Relaxed structures: Sc5Ge3

In Sc5Ge3, one Sc atom in 20 (14-fold site) was replaced by Mn, Zr or Mo. All runs used one cell of 32 atoms, in which the atoms and the lattice relaxed.

Sc5Ge3 (Fmmm), relaxed in HSE06:
{"group": "Fmmm", "cell": {"a": 10.242, "b": 10.246, "c": 12.367}, "sites": [["Ge", "8f", 0.25, 0.25, 0.25], ["Ge", "8g", 0.1446, 0, 0], ["Ge", "8h", 0, 0.1447, 0.5], ["Sc", "8e", 0.25, 0.25, 0], ["Sc", "16m", 0, 0.1567, 0.1462], ["Sc", "16n", 0.1568, 0, 0.3538]]}

Mn substituting for Sc (14-fold site) in Sc5Ge3 (Fmmm), 1 in 20, spin-polarized, relaxed in r2SCAN:
{"group": "C2/m", "cell": {"a": 10.025, "b": 12.707, "c": 10.03, "beta": 90.02}, "sites": [["Ge", "4g", 0, 0.2564, 0], ["Ge", "4h", 0, 0.2507, 0.5], ["Ge", "4i", 0.1111, 0, 0.7524], ["Ge", "4i", 0.1128, 0.5, 0.249], ["Ge", "4i", 0.2461, 0, 0.1112], ["Ge", "4i", 0.2479, 0, 0.3876], ["Mn", "2a", 0, 0, 0], ["Sc", "2b", 0, 0.5, 0], ["Sc", "2c", 0, 0, 0.5], ["Sc", "2d", 0, 0.5, 0.5], ["Sc", "8j", 0.0846, 0.1479, 0.2445], ["Sc", "8j", 0.0895, 0.3535, 0.7513], ["Sc", "8j", 0.2445, 0.1471, 0.9147], ["Sc", "8j", 0.2487, 0.1473, 0.5887]]}

Mn substituting for Sc (14-fold site) in Sc5Ge3 (Fmmm), 1 in 20, spin-polarized, relaxed in PBEsol:
{"group": "C2/m", "cell": {"a": 9.879, "b": 12.612, "c": 9.885, "beta": 90.01}, "sites": [["Ge", "4g", 0, 0.2562, 0], ["Ge", "4h", 0, 0.2513, 0.5], ["Ge", "4i", 0.1104, 0, 0.7573], ["Ge", "4i", 0.1156, 0.5, 0.2481], ["Ge", "4i", 0.2412, 0, 0.1109], ["Ge", "4i", 0.247, 0, 0.3852], ["Mn", "2a", 0, 0, 0], ["Sc", "2b", 0, 0.5, 0], ["Sc", "2c", 0, 0, 0.5], ["Sc", "2d", 0, 0.5, 0.5], ["Sc", "8j", 0.0824, 0.1483, 0.2439], ["Sc", "8j", 0.0888, 0.3541, 0.7513], ["Sc", "8j", 0.2431, 0.1471, 0.9166], ["Sc", "8j", 0.248, 0.1473, 0.588]]}

Mn substituting for Sc (14-fold site) in Sc5Ge3 (Fmmm), 1 in 20, spin-polarized, relaxed in HSE06:
{"group": "C2/m", "cell": {"a": 10.095, "b": 12.61, "c": 10.097, "beta": 90.01}, "sites": [["Ge", "4g", 0, 0.2548, 0], ["Ge", "4h", 0, 0.2504, 0.5], ["Ge", "4i", 0.1091, 0, 0.7494], ["Ge", "4i", 0.1094, 0.5, 0.2495], ["Ge", "4i", 0.2487, 0, 0.3904], ["Ge", "4i", 0.2495, 0, 0.1096], ["Mn", "2a", 0, 0, 0], ["Sc", "2b", 0, 0.5, 0], ["Sc", "2c", 0, 0, 0.5], ["Sc", "2d", 0, 0.5, 0.5], ["Sc", "8j", 0.0878, 0.1473, 0.2446], ["Sc", "8j", 0.091, 0.3533, 0.7509], ["Sc", "8j", 0.2443, 0.1465, 0.9113], ["Sc", "8j", 0.2489, 0.147, 0.5908]]}

Zr substituting for Sc (14-fold site) in Sc5Ge3 (Fmmm), 1 in 20, relaxed in r2SCAN:
{"group": "C2/m", "cell": {"a": 10.205, "b": 12.428, "c": 10.2, "beta": 90.02}, "sites": [["Ge", "4g", 0, 0.248, 0], ["Ge", "4h", 0, 0.2504, 0.5], ["Ge", "4i", 0.1084, 0, 0.2506], ["Ge", "4i", 0.109, 0.5, 0.7499], ["Ge", "4i", 0.2496, 0.5, 0.1088], ["Ge", "4i", 0.2498, 0, 0.609], ["Sc", "2b", 0, 0.5, 0], ["Sc", "2c", 0, 0, 0.5], ["Sc", "2d", 0, 0.5, 0.5], ["Sc", "8j", 0.0899, 0.3538, 0.2501], ["Sc", "8j", 0.09, 0.1465, 0.7522], ["Sc", "8j", 0.2479, 0.1457, 0.0895], ["Sc", "8j", 0.2497, 0.1465, 0.4103], ["Zr", "2a", 0, 0, 0]]}

Zr substituting for Sc (14-fold site) in Sc5Ge3 (Fmmm), 1 in 20, relaxed in PBEsol:
{"group": "C2/m", "cell": {"a": 10.092, "b": 12.31, "c": 10.088, "beta": 90.01}, "sites": [["Ge", "4g", 0, 0.2481, 0], ["Ge", "4h", 0, 0.2504, 0.5], ["Ge", "4i", 0.1114, 0, 0.2504], ["Ge", "4i", 0.1118, 0.5, 0.7499], ["Ge", "4i", 0.2498, 0.5, 0.1116], ["Ge", "4i", 0.2498, 0, 0.6118], ["Sc", "2b", 0, 0.5, 0], ["Sc", "2c", 0, 0, 0.5], ["Sc", "2d", 0, 0.5, 0.5], ["Sc", "8j", 0.088, 0.1472, 0.7519], ["Sc", "8j", 0.088, 0.3529, 0.25], ["Sc", "8j", 0.2483, 0.1466, 0.0877], ["Sc", "8j", 0.2498, 0.1474, 0.4121], ["Zr", "2a", 0, 0, 0]]}

Zr substituting for Sc (14-fold site) in Sc5Ge3 (Fmmm), 1 in 20, relaxed in HSE06:
{"group": "C2/m", "cell": {"a": 10.257, "b": 12.437, "c": 10.169, "beta": 90.17}, "sites": [["Ge", "4g", 0, 0.2471, 0], ["Ge", "4h", 0, 0.2499, 0.5], ["Ge", "4i", 0.105, 0, 0.2506], ["Ge", "4i", 0.1064, 0.5, 0.7498], ["Ge", "4i", 0.2487, 0.5, 0.1085], ["Ge", "4i", 0.2496, 0.5, 0.3912], ["Sc", "2b", 0, 0.5, 0], ["Sc", "2c", 0, 0, 0.5], ["Sc", "2d", 0, 0.5, 0.5], ["Sc", "8j", 0.0918, 0.3523, 0.2498], ["Sc", "8j", 0.0955, 0.1471, 0.7546], ["Sc", "8j", 0.2485, 0.1442, 0.089], ["Sc", "8j", 0.2494, 0.1454, 0.4093], ["Zr", "2a", 0, 0, 0]]}

Mo substituting for Sc (14-fold site) in Sc5Ge3 (Fmmm), 1 in 20, relaxed in r2SCAN:
{"group": "C2/m", "cell": {"a": 10.076, "b": 12.513, "c": 10.074, "beta": 90.03}, "sites": [["Ge", "4g", 0, 0.2468, 0], ["Ge", "4h", 0, 0.2511, 0.5], ["Ge", "4i", 0.1096, 0, 0.2476], ["Ge", "4i", 0.112, 0.5, 0.7521], ["Ge", "4i", 0.2479, 0, 0.8901], ["Ge", "4i", 0.2482, 0, 0.6114], ["Mo", "2a", 0, 0, 0], ["Sc", "2b", 0, 0.5, 0], ["Sc", "2c", 0, 0, 0.5], ["Sc", "2d", 0, 0.5, 0.5], ["Sc", "8j", 0.0854, 0.1447, 0.7595], ["Sc", "8j", 0.0896, 0.3535, 0.25], ["Sc", "8j", 0.239, 0.1444, 0.0853], ["Sc", "8j", 0.2485, 0.147, 0.4103]]}

Mo substituting for Sc (14-fold site) in Sc5Ge3 (Fmmm), 1 in 20, relaxed in PBEsol:
{"group": "C2/m", "cell": {"a": 9.974, "b": 12.385, "c": 9.971, "beta": 90.03}, "sites": [["Ge", "4g", 0, 0.2452, 0], ["Ge", "4h", 0, 0.2508, 0.5], ["Ge", "4i", 0.1115, 0, 0.2462], ["Ge", "4i", 0.1137, 0.5, 0.7521], ["Ge", "4i", 0.2467, 0, 0.8887], ["Ge", "4i", 0.2483, 0, 0.6136], ["Mo", "2a", 0, 0, 0], ["Sc", "2b", 0, 0.5, 0], ["Sc", "2c", 0, 0, 0.5], ["Sc", "2d", 0, 0.5, 0.5], ["Sc", "8j", 0.0843, 0.1454, 0.7582], ["Sc", "8j", 0.0881, 0.3524, 0.2498], ["Sc", "8j", 0.241, 0.1456, 0.0842], ["Sc", "8j", 0.2488, 0.1476, 0.4117]]}

Mo substituting for Sc (14-fold site) in Sc5Ge3 (Fmmm), 1 in 20, relaxed in HSE06:
{"group": "C2/m", "cell": {"a": 10.084, "b": 12.505, "c": 10.089, "beta": 90.03}, "sites": [["Ge", "4g", 0, 0.2457, 0], ["Ge", "4h", 0, 0.2512, 0.5], ["Ge", "4i", 0.1077, 0, 0.2476], ["Ge", "4i", 0.1105, 0.5, 0.7521], ["Ge", "4i", 0.248, 0, 0.8918], ["Ge", "4i", 0.2482, 0, 0.6095], ["Mo", "2a", 0, 0, 0], ["Sc", "2b", 0, 0.5, 0], ["Sc", "2c", 0, 0, 0.5], ["Sc", "2d", 0, 0.5, 0.5], ["Sc", "8j", 0.0873, 0.1447, 0.7597], ["Sc", "8j", 0.0915, 0.3538, 0.25], ["Sc", "8j", 0.2385, 0.1441, 0.0874], ["Sc", "8j", 0.2482, 0.1469, 0.4081]]}
